Relaxed structures: Ga4SbP3As2

Biaxial strain was applied to Ga4SbP3As2 in the (001) plane. Positive strain is tensile. Indices refer to the conventional cell of the ordered crystal (Cm). The atoms and the rest of the lattice relaxed, so that the only stress is the imposed one.

Ga4SbP3As2 (Cm), -2% biaxial strain in the (001) plane, relaxed in PBEsol (VASP):
{"group": "Cm", "cell": {"a": 12.491, "b": 3.87, "c": 10.364, "beta": 117.69}, "sites": [["As", "2a", 0.0151, 0, 0.2895], ["As", "2a", 0.2945, 0.5, 0.4359], ["Ga", "2a", 0.1007, 0.5, 0.4404], ["Ga", "2a", 0.2008, 0, 0.8062], ["Ga", "2a", 0.2971, 0.5, 0.1976], ["Ga", "2a", 0.4001, 0, 0.5778], ["P", "2a", 0.1096, 0.5, 0.6722], ["P", "2a", 0.2086, 0, 0.0444], ["P", "2a", 0.3899, 0, 0.8005], ["Sb", "2a", 0.4835, 0.5, 0.9855]]}

Ga4SbP3As2 (Cm), -1% biaxial strain in the (001) plane, relaxed in PBEsol (VASP):
{"group": "Cm", "cell": {"a": 12.618, "b": 3.909, "c": 10.351, "beta": 118.44}, "sites": [["As", "2a", 0.0137, 0, 0.2904], ["As", "2a", 0.2936, 0.5, 0.4363], ["Ga", "2a", 0.1006, 0.5, 0.44], ["Ga", "2a", 0.2013, 0, 0.8053], ["Ga", "2a", 0.2968, 0.5, 0.198], ["Ga", "2a", 0.4, 0, 0.5776], ["P", "2a", 0.1093, 0.5, 0.6723], ["P", "2a", 0.2096, 0, 0.0444], ["P", "2a", 0.3895, 0, 0.8004], ["Sb", "2a", 0.4856, 0.5, 0.9853]]}

Ga4SbP3As2 (Cm), +1% biaxial strain in the (001) plane, relaxed in PBEsol (VASP):
{"group": "Cm", "cell": {"a": 12.873, "b": 3.988, "c": 10.315, "beta": 119.94}, "sites": [["As", "2a", 0.0109, 0, 0.2912], ["As", "2a", 0.2924, 0.5, 0.4373], ["Ga", "2a", 0.1007, 0.5, 0.4384], ["Ga", "2a", 0.2018, 0, 0.8037], ["Ga", "2a", 0.2964, 0.5, 0.1985], ["Ga", "2a", 0.3999, 0, 0.5779], ["P", "2a", 0.1085, 0.5, 0.672], ["P", "2a", 0.2113, 0, 0.0445], ["P", "2a", 0.3884, 0, 0.8009], ["Sb", "2a", 0.4898, 0.5, 0.9856]]}

Ga4SbP3As2 (Cm), +2% biaxial strain in the (001) plane, relaxed in PBEsol (VASP):
{"group": "Cm", "cell": {"a": 13.001, "b": 4.028, "c": 10.294, "beta": 120.72}, "sites": [["As", "2a", 0.0091, 0, 0.2913], ["As", "2a", 0.2918, 0.5, 0.4378], ["Ga", "2a", 0.1006, 0.5, 0.4373], ["Ga", "2a", 0.2021, 0, 0.8028], ["Ga", "2a", 0.2959, 0.5, 0.1985], ["Ga", "2a", 0.3999, 0, 0.5784], ["P", "2a", 0.1082, 0.5, 0.6715], ["P", "2a", 0.2123, 0, 0.0443], ["P", "2a", 0.3881, 0, 0.8018], ["Sb", "2a", 0.4921, 0.5, 0.9863]]}

Ga4SbP3As2 (Cm), +2% biaxial strain in the (001) plane, other dimensions held, relaxed in PBEsol (VASP):
{"group": "Cm", "cell": {"a": 13.001, "b": 4.028, "c": 10.384, "beta": 119.66}, "sites": [["As", "2a", 0.0105, 0, 0.2911], ["As", "2a", 0.2928, 0.5, 0.4386], ["Ga", "2a", 0.1004, 0.5, 0.4371], ["Ga", "2a", 0.201, 0, 0.8023], ["Ga", "2a", 0.2971, 0.5, 0.1992], ["Ga", "2a", 0.3998, 0, 0.5791], ["P", "2a", 0.1076, 0.5, 0.6706], ["P", "2a", 0.2117, 0, 0.0444], ["P", "2a", 0.3883, 0, 0.8022], ["Sb", "2a", 0.4909, 0.5, 0.9853]]}
